Relaxed structures: Zr3TiO8

In Zr3TiO8, every Ti atom was replaced by Si, Ge or Hf. Each began in the structure of Zr3TiO8, and the atoms and the lattice relaxed within its symmetry.

Zr3HfO8 (P-4m2), held on the lattice of Zr3TiO8, relaxed in PBEsol (VASP):
{"group": "P-4m2", "cell": {"a": 3.537, "c": 10.32}, "sites": [["Hf", "1a", 0, 0, 0], ["O", "2g", 0, 0.5, 0.1456], ["O", "2g", 0, 0.5, 0.3966], ["O", "2g", 0, 0.5, 0.6474], ["O", "2g", 0, 0.5, 0.8986], ["Zr", "1d", 0, 0, 0.5], ["Zr", "2f", 0.5, 0.5, 0.2492]]}
